Relaxed structures from a DFT study of interstitial As in MgF2 (P42/mnm)

They can include metastable forms and reference structures, such as a clean host or a free molecule. Learned potentials proposed many of the starting structures, and made any amorphous part.

A periodic cell (AsF52Mg26, atomic moments summing to 0.6 μB), relaxed in r2SCAN:
79
Lattice="9.2388 0 -3.0447 0 4.6194 -9.1341 4.6194 9.2388 0" pbc="T T T"
F 8.238 5.535 -10.752
F 10.148 8.361 -10.659
Mg 6.897 6.958 -10.645
F 8.3 10.123 -10.636
Mg 11.537 11.499 -10.617
F 10.177 12.916 -10.609
Mg 9.114 4.729 -9.236
F 10.498 6.142 -9.239
Mg 4.622 4.599 -9.131
F 1.364 5.991 -9.092
F 6.016 6.014 -9.146
F 3.218 7.819 -9.113
F 7.854 7.809 -9.122
Mg 4.619 9.219 -9.069
Mg 9.235 9.227 -9.122
F 6.026 10.595 -9.138
F 10.593 10.657 -9.102
F 12.486 12.422 -9.111
F 7.821 12.46 -9.144
F 0.878 3.726 -7.611
F 5.578 3.743 -7.631
F 3.711 5.549 -7.646
F 8.222 5.513 -7.608
Mg 11.454 6.798 -7.625
Mg 2.292 6.945 -7.624
Mg 6.902 6.934 -7.61
F 5.447 8.203 -7.611
F 10.152 8.277 -7.623
F 12.651 9.823 -7.592
F 3.583 10.033 -7.592
F 8.355 10.124 -7.597
Mg 6.899 11.523 -7.633
Mg 11.567 11.515 -7.579
F 5.906 10.452 -6.44
F 3.342 3.252 -6.279
Mg 4.661 4.707 -6.167
Mg 9.156 4.631 -6.062
F 3.238 7.675 -6.057
F 7.849 7.824 -6.098
Mg 4.545 9.151 -6.08
Mg 9.285 9.156 -6.117
F 10.592 10.64 -6.059
F 7.625 3.345 -5.989
F 6.029 6.033 -6.03
F 10.56 6 -6.021
F 1.026 4.224 -4.77
Mg 6.966 6.987 -4.556
F 10.189 8.282 -4.556
F 8.483 10.029 -4.551
F 12.849 10.045 -4.571
Mg 6.914 2.258 -4.538
Mg 3.453 2.612 -4.505
F 5.292 3.55 -4.535
F 10.134 3.705 -4.497
F 3.656 5.388 -4.547
F 8.313 5.553 -4.529
Mg 11.515 6.861 -4.508
F 5.506 8.306 -4.546
As 1.055 2.305 -4.068
F 7.785 3.229 -3.062
F 6.056 6.034 -3.081
F 5.968 1.414 -3.024
Mg 9.205 4.617 -3.022
F 10.58 6.018 -3.001
F 3.179 7.625 -3.046
F 7.856 7.822 -3.001
F 12.412 7.805 -2.99
Mg 4.478 9.024 -3.009
Mg 9.299 9.145 -2.993
Mg 4.672 4.753 -2.918
F 3.481 3.253 -2.709
F 6.029 10.14 -2.579
F 3.763 0.884 -1.508
Mg 2.315 2.267 -1.45
F 5.627 3.807 -1.464
Mg 6.924 6.905 -1.496
F 5.361 8.09 -1.462
F 3.715 5.548 -1.424
Mg 4.601 9.186 -0.015

A periodic cell (AsF52Mg26, atomic moments summing to 0.6 μB), relaxed in r2SCAN:
79
Lattice="9.2388 0 -3.0447 0 4.6194 -9.1341 4.6194 9.2388 0" pbc="T T T"
F 9.799 8.069 -10.851
F 8.343 5.498 -10.651
Mg 11.402 11.591 -10.726
Mg 6.954 6.94 -10.644
F 8.386 10.159 -10.618
F 10.127 12.997 -10.616
F 11.704 8.431 -9.69
F 1.394 5.909 -9.219
F 6.076 5.962 -9.153
F 3.15 7.855 -9.181
Mg 9.341 9.141 -9.176
Mg 4.626 9.236 -9.151
F 7.852 12.514 -9.166
Mg 4.572 4.714 -9.142
Mg 9.284 4.661 -9.143
F 10.684 6.027 -9.121
F 7.939 7.76 -9.13
F 6.06 10.665 -9.137
F 10.658 10.702 -9.109
F 12.579 12.304 -9.121
F 5.694 8.286 -7.929
F 3.724 10.411 -7.832
Mg 2.14 6.895 -7.739
F 8.412 10.144 -7.659
Mg 7.049 11.569 -7.667
F 5.459 3.809 -7.621
F 8.352 5.487 -7.632
F 3.648 5.6 -7.633
Mg 6.969 6.918 -7.628
F 10.158 8.279 -7.557
F 5.524 12.912 -7.597
Mg 11.524 6.847 -7.498
Mg 11.362 11.655 -7.502
F 12.904 10.48 -7.299
F 3.268 3.282 -6.129
Mg 9.216 4.569 -6.095
Mg 4.579 4.739 -6.058
F 6.12 5.971 -6.058
F 7.836 7.831 -6.08
Mg 9.215 9.214 -6.087
F 6.187 10.772 -6.092
F 7.696 3.342 -6.04
F 10.604 5.963 -6.033
F 12.407 7.867 -5.972
Mg 4.356 10.516 -6.047
F 10.557 10.651 -6.044
As 4.174 8.067 -5.723
F 10.08 3.643 -4.587
F 0.911 3.677 -4.586
F 5.458 3.693 -4.582
F 8.382 5.533 -4.593
F 10.107 8.296 -4.558
F 8.348 10.153 -4.558
F 8.318 0.957 -4.52
Mg 6.867 2.31 -4.549
Mg 2.44 2.383 -4.549
Mg 7.04 6.886 -4.526
Mg 11.514 6.894 -4.536
F 3.596 5.369 -4.443
F 5.711 8.223 -4.199
F 1.424 1.414 -3.086
F 7.688 3.281 -3.087
Mg 9.143 4.596 -3.082
F 12.333 7.916 -3.053
F 6.019 1.378 -3.02
F 3.24 3.214 -2.991
Mg 4.66 4.587 -3.006
F 6.11 5.924 -3.028
F 10.585 5.964 -3.045
F 7.939 7.78 -2.992
Mg 9.238 9.248 -3.042
Mg 13.819 9.189 -3.046
Mg 4.602 9.271 -2.969
F 3.698 0.936 -1.549
Mg 2.279 2.3 -1.547
F 5.528 3.678 -1.519
F 3.725 5.547 -1.526
Mg 6.945 6.917 -1.52
F 5.502 8.291 -1.488

A periodic cell (AsF52Mg26, charge -1), relaxed in r2SCAN:
79
Lattice="9.2388 0 -3.0447 0 4.6194 -9.1341 4.6194 9.2388 0" pbc="T T T"
F 8.337 5.461 -10.81
Mg 11.49 11.535 -10.683
F 10.187 12.987 -10.67
Mg 6.911 6.873 -10.61
F 10.114 8.237 -10.601
F 8.347 10.133 -10.644
Mg 9.429 4.318 -9.276
Mg 4.603 4.597 -9.164
F 1.411 5.939 -9.172
F 5.641 6.248 -9.236
F 3.203 7.794 -9.157
F 7.554 8.081 -9.195
Mg 4.538 9.262 -9.214
F 5.998 10.602 -9.201
F 10.515 10.722 -9.187
F 12.543 12.216 -9.178
F 7.882 12.382 -9.165
Mg 9.24 9.153 -9.077
F 9.359 7.035 -7.822
F 5.561 12.802 -7.804
F 3.683 5.453 -7.674
As 8.149 5.546 -7.684
F 3.559 10.12 -7.671
Mg 6.948 11.445 -7.673
F 5.613 3.781 -7.625
Mg 2.308 6.86 -7.648
Mg 11.386 6.882 -7.634
Mg 6.519 7.207 -7.613
F 5.311 8.549 -7.608
F 10.563 8.835 -7.553
F 8.318 10.089 -7.608
F 12.902 10.132 -7.562
Mg 11.487 11.472 -7.595
F 1.582 5.74 -6.246
F 3.243 3.132 -6.149
Mg 4.548 4.628 -6.098
F 3.154 7.792 -6.11
F 7.665 8.028 -6.053
Mg 9.261 9.22 -6.11
Mg 4.463 9.296 -6.058
F 5.966 10.637 -6.126
F 7.893 3.049 -6.04
Mg 9.367 4.403 -5.968
F 10.714 5.867 -5.994
F 5.679 6.223 -6.029
F 10.506 10.769 -6.005
Mg 2.363 2.192 -4.583
F 5.536 3.763 -4.594
F 3.595 5.461 -4.562
Mg 6.916 6.885 -4.632
Mg 11.533 6.895 -4.58
F 10.141 8.287 -4.603
F 5.491 8.372 -4.581
F 8.355 10.101 -4.559
F 12.888 10.075 -4.598
Mg 6.9 2.305 -4.526
F 1.054 3.545 -4.55
F 8.311 5.445 -4.458
F 10.178 3.595 -4.432
Mg 4.577 4.625 -3.087
F 5.978 6.029 -3.081
F 10.594 5.997 -3.057
F 3.217 7.755 -3.056
F 7.854 7.782 -3.084
F 12.434 7.793 -3.08
Mg 4.586 9.18 -3.06
Mg 9.239 9.188 -3.067
F 1.388 1.342 -3.04
F 5.978 1.38 -3.042
F 3.241 3.138 -3.042
F 7.823 3.169 -3.011
Mg 9.217 4.569 -2.978
F 3.631 0.778 -1.578
F 5.473 3.734 -1.605
F 3.678 5.52 -1.555
Mg 6.937 6.883 -1.568
F 5.531 8.284 -1.566
Mg 2.335 2.221 -1.534
Mg 4.604 9.192 -0.081

A periodic cell (AsF52Mg26, charge -1), relaxed in r2SCAN:
79
Lattice="9.2388 0 -3.0447 0 4.6194 -9.1341 4.6194 9.2388 0" pbc="T T T"
F 12.934 12.05 -11.964
F 8.28 5.503 -10.663
F 10.168 8.352 -10.661
F 8.338 10.151 -10.666
Mg 11.569 11.557 -10.668
Mg 6.94 6.994 -10.646
F 10.147 12.989 -10.631
Mg 4.612 4.66 -9.134
Mg 9.247 4.665 -9.117
F 1.365 6.059 -9.093
F 5.986 6.103 -9.149
F 10.607 6.084 -9.108
F 3.25 7.816 -9.113
F 7.917 7.799 -9.129
Mg 4.652 9.24 -9.055
Mg 9.262 9.253 -9.14
F 6.009 10.686 -9.069
F 10.622 10.697 -9.146
F 7.876 12.453 -9.103
F 12.521 12.454 -9.147
Mg 4.643 13.803 -9.082
F 5.654 3.916 -7.682
F 8.259 10.127 -7.682
F 3.692 5.538 -7.603
F 8.312 5.526 -7.592
Mg 2.317 6.945 -7.588
Mg 6.918 6.936 -7.619
F 5.55 8.348 -7.581
F 10.192 8.365 -7.645
F 12.916 10.117 -7.565
Mg 6.942 11.586 -7.589
Mg 11.564 11.619 -7.642
F 1.03 3.835 -7.535
F 3.629 10.008 -7.518
F 10.295 11.082 -6.316
F 7.804 7.91 -6.209
F 3.26 3.222 -6.098
F 7.864 3.205 -6.075
Mg 9.238 4.637 -6.071
Mg 4.656 4.651 -6.116
F 10.694 6.004 -6.068
F 6.022 6.096 -6.057
F 3.276 7.793 -6.063
Mg 4.633 9.24 -6.052
Mg 9.222 9.342 -6.14
F 5.968 10.72 -6.09
F 8.499 0.998 -4.589
Mg 6.766 2.341 -4.588
Mg 2.306 2.37 -4.565
F 10.172 3.746 -4.562
F 0.915 3.756 -4.552
F 5.611 3.858 -4.606
F 3.646 5.389 -4.603
F 8.33 5.535 -4.56
Mg 11.814 6.7 -4.562
Mg 7.045 7.034 -4.558
F 5.674 8.443 -4.611
F 8.258 10.196 -4.586
Mg 2.362 6.923 -4.537
F 9.462 8.001 -4.479
As 11.236 9.008 -4.529
F 3.697 7.471 -3.218
F 7.862 3.189 -3.08
Mg 4.714 4.573 -3.051
F 6.068 6.043 -3.061
Mg 4.707 9.175 -3.062
F 1.401 1.436 -3.048
F 3.233 3.215 -3.024
Mg 9.243 4.627 -3.048
F 10.708 5.983 -3.049
Mg 9.16 9.374 -2.984
F 7.705 7.958 -2.894
F 5.619 1.9 -2.844
Mg 2.286 2.331 -1.499
F 3.772 5.303 -1.515
Mg 6.912 6.912 -1.476
F 5.562 8.357 -1.467
F 3.616 0.912 -1.436
F 5.722 3.902 -1.408

A periodic cell (AsF52Mg26, charge -3), relaxed in r2SCAN:
79
Lattice="9.2388 0 -3.0447 0 4.6194 -9.1341 4.6194 9.2388 0" pbc="T T T"
Mg 9.19 4.622 -12.113
F 8.95 6.259 -11.1
Mg 7.078 6.878 -10.776
Mg 11.469 11.495 -10.798
F 8.258 10.058 -10.662
F 10.162 8.409 -10.644
As 6.963 4.57 -9.766
F 1.651 5.778 -9.284
F 6.075 10.607 -9.152
F 10.686 10.569 -9.164
F 10.627 5.954 -9.051
F 3.065 7.848 -9.147
F 7.805 7.871 -9.129
Mg 4.725 8.988 -9.08
Mg 9.23 9.238 -9.128
F 7.841 12.5 -9.116
Mg 9.279 4.436 -8.99
Mg 4.589 4.787 -9.021
F 5.278 6.73 -8.802
F 13.247 11.643 -8.817
F 3.662 10.075 -7.757
Mg 11.559 11.678 -7.761
Mg 6.889 6.866 -7.681
F 0.956 3.724 -7.594
Mg 2.122 6.849 -7.642
F 10.144 8.303 -7.61
F 8.377 10.173 -7.622
Mg 6.947 11.54 -7.617
F 3.534 5.471 -7.472
F 5.303 3.572 -7.421
F 8.511 5.692 -7.386
F 5.64 8.559 -7.384
F 12.715 9.898 -7.396
F 7.846 3.27 -6.15
F 6.001 5.995 -6.095
F 10.738 5.959 -6.087
F 3.155 7.847 -6.146
F 7.842 7.869 -6.103
Mg 9.262 9.235 -6.092
F 10.622 10.655 -6.136
F 3.161 3.239 -6.023
Mg 4.549 4.632 -6.041
Mg 9.283 4.637 -6.016
Mg 4.488 9.502 -6.043
F 6.194 10.594 -6.043
Mg 6.937 2.322 -4.685
F 10.096 3.588 -4.567
F 5.512 3.722 -4.606
Mg 11.646 6.803 -4.615
Mg 2.335 6.944 -4.589
Mg 6.88 6.993 -4.638
F 5.437 8.345 -4.624
F 10.22 8.263 -4.641
F 8.411 10.136 -4.56
F 12.966 10.146 -4.589
Mg 2.376 2.262 -4.533
F 3.73 5.536 -4.517
F 8.374 5.618 -4.546
F 1.061 3.739 -4.4
F 6.004 1.463 -3.241
F 7.732 3.385 -3.234
F 10.781 5.768 -3.23
F 12.565 7.703 -3.223
F 7.601 8.023 -3.178
F 1.409 1.357 -3.069
Mg 9.23 4.612 -3.052
F 6.055 6.036 -3.086
F 3.29 3.177 -3.025
Mg 4.71 4.595 -3.04
F 3.297 7.712 -3.037
Mg 9.369 9.149 -3.027
Mg 4.636 9.162 -3.01
F 9.617 7.531 -2.033
F 3.783 0.865 -1.598
Mg 2.36 2.249 -1.554
F 5.657 3.694 -1.603
Mg 7.022 6.985 -1.555
F 3.814 5.403 -1.526
F 5.521 8.28 -1.503

A periodic cell (AsF52Mg26, charge -3), relaxed in r2SCAN:
79
Lattice="9.2388 0 -3.0447 0 4.6194 -9.1341 4.6194 9.2388 0" pbc="T T T"
Mg 9.104 4.775 -12.079
F 9.81 6.872 -11.923
F 8.232 9.965 -10.902
Mg 6.8 6.928 -10.676
Mg 11.514 11.548 -10.636
F 10.143 12.976 -10.618
F 8.168 5.511 -10.518
F 10.253 8.557 -10.39
As 2.248 4.618 -9.446
F 7.762 7.907 -9.156
Mg 9.149 4.616 -9.077
Mg 4.643 4.733 -9.077
F 10.594 5.983 -9.133
F 3.123 7.901 -9.136
Mg 4.553 9.24 -9.121
Mg 9.049 9.517 -9.114
F 5.981 10.553 -9.143
F 10.728 10.628 -9.067
F 8.382 11.458 -9.088
F 7.692 3.29 -9.04
F 6.092 6.031 -9.044
Mg 2.211 6.849 -7.695
Mg 11.46 6.998 -7.676
Mg 6.877 11.678 -7.739
F 5.499 3.726 -7.551
F 8.346 5.576 -7.568
Mg 6.947 6.991 -7.58
F 5.492 8.322 -7.596
F 10.018 8.348 -7.641
F 3.695 10.175 -7.6
F 12.971 10.171 -7.592
Mg 11.525 11.543 -7.58
F 3.982 5.865 -7.383
F 5.159 12.683 -7.369
F 8.108 9.976 -7.349
F 12.212 7.989 -6.19
F 7.821 3.231 -6.087
F 3.165 3.289 -6.128
Mg 9.266 4.627 -6.084
Mg 4.61 4.664 -6.054
F 6.143 5.931 -6.053
F 10.63 6.047 -6.13
F 3.172 7.896 -6.065
Mg 4.592 9.243 -6.08
F 5.986 10.62 -6.078
F 10.613 10.612 -6.105
F 7.872 7.756 -6.022
Mg 9.23 9.181 -6.043
F 10.261 3.713 -4.714
F 12.96 10.124 -4.656
Mg 2.292 2.313 -4.646
Mg 6.92 2.279 -4.608
F 5.426 3.613 -4.599
F 0.861 3.709 -4.566
F 8.42 5.444 -4.555
Mg 11.575 6.952 -4.59
F 5.539 8.257 -4.635
F 3.7 5.599 -4.544
Mg 6.988 6.821 -4.544
F 10.112 8.282 -4.539
F 8.354 10.165 -4.548
F 6.218 1.214 -3.167
F 1.392 1.391 -3.189
F 3.156 3.29 -3.166
F 6.115 5.793 -3.178
F 7.613 3.257 -3.097
Mg 4.59 4.619 -3.054
F 7.884 7.779 -3.127
Mg 9.351 4.311 -3.004
F 10.667 5.978 -3.05
F 12.375 7.894 -3.035
Mg 4.669 9.15 -3.048
Mg 9.227 9.239 -3.001
F 5.081 7.635 -1.992
F 4.294 1.461 -1.774
Mg 2.392 2.218 -1.586
F 5.467 3.74 -1.507
F 3.629 5.477 -1.543
Mg 6.919 6.908 -1.538

A periodic cell (AsF52Mg26, charge -3), relaxed in r2SCAN:
79
Lattice="9.2388 0 -3.0447 0 4.6194 -9.1341 4.6194 9.2388 0" pbc="T T T"
F 8.298 5.487 -10.76
Mg 6.849 6.897 -10.713
F 10.172 8.259 -10.665
F 8.418 10.19 -10.658
Mg 11.587 11.426 -10.725
F 10.211 12.908 -10.705
F 5.479 6.323 -9.578
F 7.532 8.173 -9.44
F 12.78 12.032 -9.384
F 7.76 12.486 -9.252
Mg 9.167 4.506 -9.163
F 1.356 6 -9.173
F 3.231 7.757 -9.16
Mg 4.7 9.11 -9.208
F 10.669 10.593 -9.232
Mg 4.766 4.581 -9.106
Mg 9.339 9.122 -9.077
F 6.028 10.612 -9.147
Mg 4.64 13.776 -9.145
F 9.231 7.332 -8.095
F 4.968 3.149 -7.689
F 3.701 5.436 -7.665
Mg 11.305 6.923 -7.659
Mg 7.284 7.358 -7.684
F 3.67 9.936 -7.734
F 5.592 12.916 -7.68
As 7.221 4.974 -7.587
Mg 2.347 6.831 -7.643
F 5.605 8.366 -7.59
F 8.299 9.995 -7.605
F 12.925 10.117 -7.635
Mg 7.054 11.577 -7.635
Mg 11.554 11.612 -7.634
F 10.662 8.847 -7.388
Mg 4.733 4.601 -6.175
F 1.452 5.828 -6.239
F 3.141 7.804 -6.109
Mg 4.6 9.201 -6.095
F 6.034 10.627 -6.139
F 3.187 3.207 -6.014
Mg 9.147 4.512 -6.045
F 10.497 6.042 -6.039
Mg 9.337 9.321 -6.038
F 10.591 10.812 -5.978
F 7.87 7.965 -5.914
F 8.206 2.787 -5.844
F 5.422 6.324 -5.628
Mg 2.27 2.285 -4.564
Mg 6.866 6.906 -4.58
Mg 11.545 6.887 -4.6
Mg 6.944 2.307 -4.516
F 0.954 3.716 -4.541
F 10.232 3.742 -4.507
F 5.546 3.757 -4.546
F 3.409 5.418 -4.514
F 10.205 8.348 -4.54
F 5.602 8.503 -4.501
F 12.829 9.952 -4.496
F 8.328 10.156 -4.535
F 8.274 5.471 -4.444
F 5.968 1.379 -3.098
Mg 4.512 4.683 -3.133
F 10.619 5.998 -3.087
F 12.507 7.723 -3.078
F 7.865 7.766 -3.077
F 1.337 1.418 -3.026
F 3.218 3.154 -3.035
F 7.879 3.165 -3.034
Mg 9.247 4.587 -3.007
F 5.948 6.06 -3.011
F 3.281 7.701 -3.049
Mg 4.543 9.247 -3.042
Mg 9.213 9.197 -3.031
F 5.504 3.807 -1.735
F 3.541 0.739 -1.611
F 5.523 8.31 -1.564
Mg 2.316 2.257 -1.535
F 3.65 5.462 -1.511
Mg 6.933 6.894 -1.55

A periodic cell (AsF128Mg64, charge -3), relaxed in r2SCAN:
193
Lattice="-9.2388 -9.2388 0 9.2388 -9.2388 0 0 -9.2388 12.1788" pbc="T T T"
F -1.532 -15.167 0.001
F 3.239 -15.176 0.003
Mg 0.189 -14.129 0
Mg -4.808 -13.584 0.001
F -3.086 -12.545 0.003
F 1.418 -12.497 0.001
F 5.995 -12.456 0.002
F -5.428 -11.666 0.003
F -1.362 -10.618 0.002
F 3.184 -10.64 0.002
F 7.636 -10.618 -0.001
Mg 4.597 -9.255 0.002
As -6.92 -9.222 0.015
Mg 0.021 -9.216 0.002
Mg -4.506 -9.082 0.001
F -3.018 -7.853 -0.001
F 5.981 -7.854 0.001
F 1.434 -7.831 0.002
F -1.375 -6.014 0.003
F 3.201 -5.976 0.004
Mg -4.607 -4.616 0.003
Mg -0.012 -4.616 0.002
F 1.38 -3.295 0.002
Mg -0.113 -0.152 0
F -0.992 -17.587 1.533
Mg 2.3 -16.257 1.452
Mg -2.351 -16.128 1.5
F -3.766 -14.747 1.523
F -0.857 -12.961 1.529
F 3.732 -12.919 1.543
Mg -2.269 -11.581 1.504
Mg 2.282 -11.583 1.531
Mg -6.922 -11.454 1.452
F 5.465 -10.171 1.541
F -3.627 -10.121 1.533
F 0.919 -10.148 1.526
F -0.845 -8.301 1.542
F 3.699 -8.325 1.526
Mg 2.334 -6.889 1.534
F 0.888 -5.552 1.543
F -3.648 -5.488 1.536
F -0.97 -3.746 1.536
Mg 6.912 -11.543 1.561
Mg -2.292 -6.929 1.561
F -8.834 -10.607 1.743
F -5.028 -7.858 1.75
F 1.11 -14.577 1.771
F -5.736 -13.137 1.772
Mg -0.045 -18.504 3.024
F -1.413 -15.235 3.044
Mg 4.609 -13.884 3.04
F -3.213 -12.473 3.045
Mg -4.578 -9.205 3.024
Mg 0.012 -4.59 3.041
F -3.248 -17.059 3.055
F 1.362 -17.085 3.087
F 3.204 -15.203 3.124
Mg -4.62 -13.903 3.085
Mg -0.003 -13.806 3.084
F -7.828 -12.502 3.123
F 5.998 -12.48 3.078
F 1.372 -12.366 3.122
F -5.983 -10.627 3.088
F -1.375 -10.648 3.058
F 3.206 -10.622 3.05
F 7.632 -10.549 3.149
Mg 0.012 -9.241 3.057
Mg 4.607 -9.234 3.055
F -3.012 -7.924 3.15
F 1.412 -7.854 3.051
F 3.251 -6.109 3.122
F -1.377 -5.994 3.079
Mg 2.294 -16.157 4.538
Mg -6.917 -11.552 4.54
F 0.885 -19.407 4.574
F -0.913 -17.557 4.576
F 3.734 -17.539 4.576
Mg -2.294 -16.168 4.551
F -3.695 -14.782 4.603
F 5.547 -14.783 4.575
F 0.889 -14.748 4.618
F -5.513 -12.963 4.618
F -0.925 -12.927 4.603
F 3.73 -12.925 4.578
F 8.311 -12.933 4.576
Mg 6.877 -11.556 4.603
Mg -2.328 -11.542 4.552
Mg 2.333 -11.522 4.596
F -3.709 -10.152 4.576
F 5.461 -10.168 4.608
F 0.925 -10.132 4.596
F -0.84 -8.305 4.609
F 3.695 -8.343 4.595
Mg 2.287 -6.952 4.594
Mg -2.256 -6.919 4.603
F 0.891 -5.549 4.578
Mg 0.007 -23.075 6.073
F 1.408 -21.685 6.088
F -1.423 -19.869 6.108
F 3.211 -19.859 6.066
Mg -4.624 -18.462 6.116
Mg 0.004 -18.488 6.065
Mg 4.614 -18.461 6.066
F -3.196 -17.081 6.075
F 1.406 -17.09 6.064
F -6.029 -15.265 6.098
F 3.209 -15.262 6.085
F -1.395 -15.234 6.068
F 7.846 -15.238 6.114
Mg -4.628 -13.876 6.111
Mg 4.614 -13.878 6.072
Mg 0.005 -13.832 6.11
F -3.228 -12.473 6.07
F 6.014 -12.477 6.114
F 1.409 -12.447 6.099
F -1.424 -10.628 6.077
F 3.212 -10.62 6.119
Mg 0.005 -9.249 6.117
F 1.408 -7.853 6.118
F -3.196 -7.843 6.108
F -0.925 -22.17 7.581
Mg -2.326 -20.783 7.631
Mg 2.332 -20.759 7.589
F -3.707 -19.393 7.606
F 0.925 -19.366 7.587
F 3.693 -17.579 7.586
F -5.504 -17.544 7.608
F -0.844 -17.543 7.575
Mg -6.942 -16.161 7.646
Mg -2.257 -16.153 7.58
Mg 2.284 -16.189 7.587
Mg 6.946 -16.168 7.632
F -8.348 -14.753 7.566
F -3.691 -14.777 7.608
F 0.888 -14.785 7.605
F 5.544 -14.783 7.579
F 3.731 -12.96 7.565
F -5.512 -12.924 7.606
F -0.93 -12.928 7.606
Mg -2.365 -11.553 7.581
Mg 2.325 -11.551 7.647
F -3.778 -10.165 7.576
F 0.886 -10.169 7.607
F -0.911 -8.319 7.607
F -3.016 -17.157 9.036
F -1.603 -10.553 9.037
Mg 0.001 -23.047 9.098
F -3.207 -21.715 9.139
F 1.367 -21.601 9.061
F -1.371 -19.892 9.127
F 3.206 -19.856 9.132
Mg 0.013 -18.478 9.127
Mg 4.605 -18.468 9.126
F -7.872 -17.09 9.102
F 1.413 -17.088 9.133
F 5.993 -17.062 9.126
F 3.247 -15.346 9.059
F -6.03 -15.21 9.059
F -1.377 -15.228 9.105
F 7.833 -15.238 9.139
Mg -4.633 -13.883 9.143
Mg 4.621 -13.905 9.098
Mg 0.011 -13.823 9.142
F -3.244 -12.478 9.104
F 1.414 -12.504 9.059
F 3.255 -10.621 9.102
Mg -4.572 -18.446 9.155
Mg -0.045 -9.267 9.156
F 1.119 -23.811 10.41
F -5.04 -17.113 10.437
F 3.506 -13.137 10.408
F 0.425 -10.6 10.435
F 3.731 -22.158 10.641
Mg 2.285 -20.823 10.65
F -3.627 -19.361 10.648
F 5.462 -19.409 10.64
F 8.248 -17.588 10.648
F -0.844 -17.538 10.64
Mg -2.287 -16.163 10.623
F 0.887 -14.79 10.639
F -3.65 -14.728 10.647
F -0.971 -12.98 10.648
Mg -2.334 -11.545 10.623
F -0.853 -22.204 10.659
Mg -2.268 -20.822 10.682
F 0.92 -19.387 10.658
F 3.699 -17.562 10.658
Mg -6.937 -16.263 10.737
Mg 2.336 -16.125 10.652
Mg 6.888 -16.13 10.679
F 5.476 -14.75 10.654
Mg 2.323 -11.449 10.739
F 0.812 -25.287 12.172
